Relaxed structures: CsCaI3

In CsCaI3, one I atom in 18 was replaced by Cl, Se or Br. All runs used one cell of 30 atoms, in which the atoms and the lattice relaxed.

CsCaI3 (R-3c), relaxed in PBEsol:
{"group": "R-3c", "cell": {"a": 8.645, "c": 20.519}, "sites": [["Ca", "6b", 0, 0, 0], ["Cs", "6a", 0, 0, 0.25], ["I", "18e", 0, 0.4421, 0.25]]}

CsCaI3 (R-3c), relaxed in r2SCAN:
{"group": "R-3c", "cell": {"a": 8.767, "c": 20.97}, "sites": [["Ca", "6b", 0, 0, 0], ["Cs", "6a", 0, 0, 0.25], ["I", "18e", 0, 0.447, 0.25]]}

Cl substituting for I in CsCaI3 (R-3c), 1 in 18, relaxed in HSE06 (doubtful: the cells may differ in a second way, such as a distortion that only some of them made, so their differences needn't come from the stated change):
30
Lattice="4.4104 7.3898 -0.1164 4.4104 -7.3898 0.1164 0 0.3181 -21.1528" pbc="T T T"
I 2.125 -1.265 -19.615
Cs 4.349 2.755 -19.429
I 4.922 -4.635 -19.312
I 6.536 -0.615 -19.126
Ca 4.313 -2.155 -17.55
I 6.494 3.589 -16.233
Cs 8.682 0.314 -15.867
I 3.754 0.26 -15.667
I 6.497 -3.099 -15.521
Ca 4.381 2.869 -14.054
I 5.014 5.555 -12.631
I 6.651 1.444 -12.413
Cs 4.481 -1.993 -12.245
I 2.306 2.125 -11.85
Ca 4.494 -6.939 -10.307
I 6.756 -1.338 -8.953
Cs 4.812 2.596 -8.852
Cl 3.971 -4.794 -8.736
I 2.345 -0.86 -8.636
Ca 4.494 -2.649 -7.165
I 2.306 3.066 -5.855
Cs 4.481 7.185 -5.46
I 2.241 -3.642 -5.176
I 5.014 -0.363 -5.074
Ca 4.381 2.323 -3.651
I 2.087 0.9 -2.067
I 3.754 4.932 -2.038
Cs 4.272 -2.512 -1.722
I 6.494 1.603 -1.472
Ca 8.724 -0.043 -0.038

Cl substituting for I in CsCaI3 (R-3c), 1 in 18, relaxed in PBEsol (doubtful: the cells may differ in a second way, such as a distortion that only some of them made, so their differences needn't come from the stated change):
30
Lattice="4.337 7.2239 -0.1068 4.337 -7.2239 0.1068 0 0.2906 -20.7067" pbc="T T T"
I 2.079 -1.267 -19.219
Cs 4.247 2.674 -19.017
I 4.839 -4.55 -18.91
I 6.416 -0.608 -18.707
Ca 4.224 -2.121 -17.174
I 6.357 3.462 -15.921
Cs 8.517 0.289 -15.544
I 3.642 0.22 -15.298
I 6.366 -3.041 -15.174
Ca 4.306 2.79 -13.75
I 4.98 5.44 -12.391
I 6.555 1.386 -12.163
Cs 4.421 -1.944 -11.957
I 2.285 2.113 -11.556
Ca 4.437 -6.797 -10.102
I 6.69 -1.353 -8.765
Cs 4.767 2.529 -8.663
Cl 3.885 -4.695 -8.557
I 2.353 -0.812 -8.455
Ca 4.437 -2.592 -7.011
I 2.285 2.945 -5.771
Cs 4.421 7.003 -5.37
I 2.218 -3.552 -5.057
I 4.98 -0.382 -4.936
Ca 4.306 2.268 -3.577
I 2.029 0.875 -2.046
I 3.642 4.838 -2.029
Cs 4.18 -2.455 -1.676
I 6.357 1.596 -1.406
Ca 8.561 -0.045 -0.046

Cl substituting for I in CsCaI3 (R-3c), 1 in 18, relaxed in r2SCAN (doubtful: the cells may differ in a second way, such as a distortion that only some of them made, so their differences needn't come from the stated change):
30
Lattice="4.4032 7.355 -0.1116 4.4032 -7.355 0.1116 0 0.3044 -21.0597" pbc="T T T"
I 2.116 -1.254 -19.518
Cs 4.315 2.731 -19.342
I 4.881 -4.624 -19.23
I 6.519 -0.64 -19.055
Ca 4.302 -2.154 -17.471
I 6.475 3.575 -16.156
Cs 8.677 0.305 -15.813
I 3.76 0.247 -15.591
I 6.483 -3.112 -15.463
Ca 4.374 2.845 -13.987
I 4.997 5.522 -12.573
I 6.654 1.444 -12.356
Cs 4.463 -2.001 -12.18
I 2.307 2.107 -11.791
Ca 4.491 -6.916 -10.266
I 6.756 -1.345 -8.914
Cs 4.825 2.578 -8.812
Cl 3.975 -4.776 -8.7
I 2.353 -0.853 -8.599
Ca 4.491 -2.637 -7.135
I 2.307 3.05 -5.833
Cs 4.463 7.158 -5.444
I 2.251 -3.642 -5.156
I 4.997 -0.365 -5.051
Ca 4.374 2.312 -3.637
I 2.08 0.914 -2.05
I 3.76 4.91 -2.033
Cs 4.274 -2.503 -1.699
I 6.475 1.582 -1.468
Ca 8.705 -0.044 -0.042

Se substituting for I in CsCaI3 (R-3c), 1 in 18, spin-polarized, relaxed in HSE06 (doubtful: the cells may differ in a second way, such as a distortion that only some of them made, so their differences needn't come from the stated change):
30
Lattice="4.3926 7.483 -0.1015 4.3926 -7.483 0.1015 0 0.2767 -21.2186" pbc="T T T"
I 2.061 -1.335 -19.626
Cs 4.34 2.748 -19.484
I 4.894 -4.735 -19.383
I 6.453 -0.653 -19.241
Ca 4.298 -2.243 -17.622
I 6.514 3.54 -16.275
Cs 8.65 0.242 -15.945
I 3.76 0.185 -15.731
I 6.53 -3.183 -15.648
Ca 4.37 2.814 -14.132
I 5.012 5.506 -12.703
I 6.598 1.38 -12.45
Cs 4.512 -2.043 -12.333
I 2.221 2.096 -11.995
Ca 4.488 -7.178 -10.434
I 6.786 -1.425 -8.948
Cs 4.601 2.61 -8.875
Se 3.914 -4.873 -8.773
I 2.394 -0.839 -8.7
Ca 4.488 -2.569 -7.113
I 2.221 3.123 -5.755
Cs 4.512 7.262 -5.417
I 2.205 -3.644 -5.198
I 5.012 -0.287 -5.047
Ca 4.37 2.405 -3.618
I 2.137 0.919 -2.001
I 3.76 5.034 -2.019
Cs 4.257 -2.506 -1.703
I 6.514 1.679 -1.475
Ca 8.69 -0.021 -0.026

Se substituting for I in CsCaI3 (R-3c), 1 in 18, spin-polarized, relaxed in PBEsol (doubtful: the cells may differ in a second way, such as a distortion that only some of them made, so their differences needn't come from the stated change):
30
Lattice="4.3172 7.3423 -0.1118 4.3172 -7.3423 0.1118 0 0.3082 -20.6693" pbc="T T T"
I 1.957 -1.295 -19.085
Cs 4.224 2.73 -18.984
I 4.79 -4.612 -18.872
I 6.274 -0.588 -18.771
Ca 4.193 -2.166 -17.145
I 6.394 3.448 -15.876
Cs 8.486 0.251 -15.586
I 3.656 0.196 -15.268
I 6.424 -3.075 -15.246
Ca 4.291 2.802 -13.752
I 4.965 5.48 -12.443
I 6.487 1.4 -12.096
Cs 4.447 -1.958 -11.957
I 2.18 2.157 -11.636
Ca 0.118 0.326 -10.247
I 6.74 -1.411 -8.689
Cs 4.584 2.576 -8.65
Se 3.872 -4.766 -8.538
I 2.423 -0.78 -8.498
Ca 4.435 -2.516 -6.94
I 2.18 2.994 -5.663
Cs 4.447 7.11 -5.342
I 2.17 -3.591 -5.091
I 4.965 -0.328 -4.856
Ca 4.291 2.349 -3.547
I 3.656 4.956 -2.031
I 2.107 0.885 -1.941
Cs 4.169 -2.442 -1.601
I 6.394 1.704 -1.423
Ca 8.511 -0.025 -0.042

Se substituting for I in CsCaI3 (R-3c), 1 in 18, spin-polarized, relaxed in r2SCAN (doubtful: the cells may differ in a second way, such as a distortion that only some of them made, so their differences needn't come from the stated change):
30
Lattice="4.3852 7.4496 -0.1002 4.3852 -7.4496 0.1002 0 0.2734 -21.1091" pbc="T T T"
I 2.055 -1.319 -19.517
Cs 4.307 2.734 -19.383
I 4.856 -4.716 -19.283
I 6.441 -0.663 -19.15
Ca 4.289 -2.232 -17.529
I 6.5 3.539 -16.182
Cs 8.642 0.242 -15.874
I 6.519 -3.186 -15.578
I 3.768 0.182 -15.645
Ca 4.363 2.801 -14.055
I 4.986 5.477 -12.63
I 6.597 1.388 -12.38
Cs 4.491 -2.047 -12.254
I 2.221 2.073 -11.933
Ca 4.482 -7.146 -10.372
I 6.775 -1.415 -8.902
Cs 4.619 2.597 -8.829
Se 3.935 -4.852 -8.729
I 2.389 -0.84 -8.655
Ca 4.482 -2.559 -7.085
I 2.221 3.122 -5.725
Cs 4.491 7.242 -5.404
I 2.212 -3.643 -5.178
I 4.986 -0.283 -5.028
Ca 4.363 2.393 -3.602
I 2.134 0.931 -1.979
I 3.768 5.012 -2.013
Cs 4.257 -2.497 -1.684
I 6.5 1.656 -1.476
Ca 8.674 -0.023 -0.028

Br substituting for I in CsCaI3 (R-3c), 1 in 18, relaxed in HSE06 (doubtful: the cells may differ in a second way, such as a distortion that only some of them made, so their differences needn't come from the stated change):
30
Lattice="4.4114 7.4382 -0.0744 4.4114 -7.4382 0.0744 0 0.2034 -21.184" pbc="T T T"
I 2.136 -1.397 -19.652
I 4.953 -4.772 -19.369
Cs 4.384 2.666 -19.443
I 6.547 -0.71 -19.16
Ca 4.337 -2.289 -17.605
I 6.534 3.487 -16.232
Cs 8.694 0.181 -15.882
I 3.758 0.14 -15.739
I 6.536 -3.213 -15.58
Ca 4.389 2.729 -14.1
I 5.031 5.369 -12.574
I 6.627 1.238 -12.481
Cs 4.493 -2.18 -12.271
I 2.27 1.963 -11.947
Ca 4.476 -7.159 -10.433
I 6.75 -1.462 -8.993
Cs 4.664 2.564 -8.851
Br 3.926 -4.874 -8.777
I 2.338 -0.848 -8.635
Ca 4.476 -2.589 -7.121
I 2.27 3.166 -5.756
Cs 4.493 7.309 -5.432
I 2.216 -3.547 -5.148
I 5.031 -0.241 -5.129
Ca 4.389 2.4 -3.603
I 2.124 0.903 -2.048
I 3.758 4.989 -1.964
Cs 4.283 -2.491 -1.746
I 6.534 1.641 -1.471
Ca 8.749 -0.021 -0.024

Br substituting for I in CsCaI3 (R-3c), 1 in 18, relaxed in PBEsol (doubtful: the cells may differ in a second way, such as a distortion that only some of them made, so their differences needn't come from the stated change):
30
Lattice="4.3406 7.2837 -0.0691 4.3406 -7.2837 0.0691 0 0.1887 -20.6983" pbc="T T T"
I 2.085 -1.403 -19.207
Cs 4.309 2.601 -18.996
I 4.894 -4.683 -18.927
I 6.425 -0.679 -18.717
Ca 4.262 -2.249 -17.199
I 6.434 3.372 -15.872
Cs 8.551 0.162 -15.528
I 3.662 0.118 -15.357
I 6.439 -3.135 -15.221
Ca 4.319 2.663 -13.772
I 4.988 5.265 -12.305
I 6.516 1.179 -12.201
Cs 4.425 -2.136 -11.989
I 2.229 1.952 -11.652
Ca 4.408 -7.019 -10.198
I 6.663 -1.477 -8.798
Br 3.828 -4.777 -8.578
Cs 4.593 2.507 -8.647
I 2.322 -0.794 -8.427
Ca 4.408 -2.535 -6.959
I 2.229 3.061 -5.642
Cs 4.425 7.149 -5.306
I 2.176 -3.45 -5.024
I 4.988 -0.252 -4.99
Ca 4.319 2.35 -3.523
I 2.098 0.865 -2.004
I 3.662 4.895 -1.937
Cs 4.21 -2.433 -1.697
I 6.434 1.642 -1.423
Ca 8.602 -0.022 -0.026

Br substituting for I in CsCaI3 (R-3c), 1 in 18, relaxed in r2SCAN (doubtful: the cells may differ in a second way, such as a distortion that only some of them made, so their differences needn't come from the stated change):
30
Lattice="4.4053 7.4045 -0.07 4.4053 -7.4045 0.07 0 0.1909 -21.0866" pbc="T T T"
I 2.128 -1.386 -19.551
Cs 4.354 2.643 -19.353
I 4.917 -4.761 -19.283
I 6.534 -0.732 -19.085
Ca 4.329 -2.287 -17.523
I 6.521 3.476 -16.149
Cs 8.695 0.175 -15.821
I 3.769 0.128 -15.661
I 6.526 -3.225 -15.521
Ca 4.383 2.707 -14.031
I 5.009 5.338 -12.513
I 6.625 1.241 -12.414
Cs 4.472 -2.185 -12.206
I 2.27 1.939 -11.893
Ca 4.473 -7.134 -10.389
I 6.745 -1.455 -8.946
Cs 4.681 2.548 -8.809
Br 3.942 -4.857 -8.739
I 2.34 -0.854 -8.602
Ca 4.473 -2.579 -7.09
I 2.27 3.157 -5.726
Cs 4.472 7.281 -5.413
I 2.219 -3.55 -5.135
I 5.009 -0.243 -5.106
Ca 4.383 2.388 -3.588
I 2.12 0.916 -2.028
I 3.769 4.967 -1.958
Cs 4.289 -2.484 -1.728
I 6.521 1.62 -1.47
Ca 8.734 -0.022 -0.026
